Relaxed structures: HgZn3S4

In HgZn3S4, every Zn atom was replaced by Be, Mg or Cd. Each began in the structure of HgZn3S4, and the atoms and the lattice relaxed within its symmetry.

HgCd3S4 (Cm), relaxed in PBE (VASP):
{"group": "Cm", "cell": {"a": 15.535, "b": 4.214, "c": 7.289, "beta": 117.98}, "sites": [["Cd", "2a", 0.2488, 0, 0.9163], ["Cd", "2a", 0.2497, 0.5, 0.4155], ["Cd", "2a", 0.5, 0, 0.8329], ["Hg", "2a", 0.0001, 0, 0.3337], ["S", "2a", 0.1876, 0.5, 0.021], ["S", "2a", 0.1895, 0, 0.5225], ["S", "2a", 0.4366, 0, 0.1012], ["S", "2a", 0.4376, 0.5, 0.6068]]}

HgCd3S4 (Cm), held on the lattice of HgZn3S4, relaxed in PBE (VASP):
{"group": "Cm", "cell": {"a": 14.63, "b": 3.927, "c": 6.839, "beta": 117.6}, "sites": [["Cd", "2a", 0.0276, 0.5, 0.1663], ["Cd", "2a", 0.2201, 0, 0.5742], ["Cd", "2a", 0.2811, 0.5, 0.1006], ["Hg", "2a", 0.476, 0.5, 0.7005], ["S", "2a", 0.0342, 0, 0.3878], ["S", "2a", 0.0862, 0.5, 0.8857], ["S", "2a", 0.2921, 0.5, 0.4673], ["S", "2a", 0.3327, 0, 0.9677]]}
